Relaxed structures: BaCoOSe

In BaCoOSe, every Co atom was replaced by Ni or Cd. Each began in the structure of BaCoOSe, and the atoms and the lattice relaxed within its symmetry.

BaCdOSe (Cmcm), held on the lattice of BaCoOSe, relaxed in PBE (Quantum ESPRESSO):
{"group": "Cmcm", "cell": {"a": 4.129, "b": 12.977, "c": 6.214}, "sites": [["Ba", "4c", 0, 0.4097, 0.25], ["Cd", "4c", 0, 0.1182, 0.25], ["O", "4a", 0, 0, 0], ["Se", "4c", 0, 0.2737, 0.75]]}
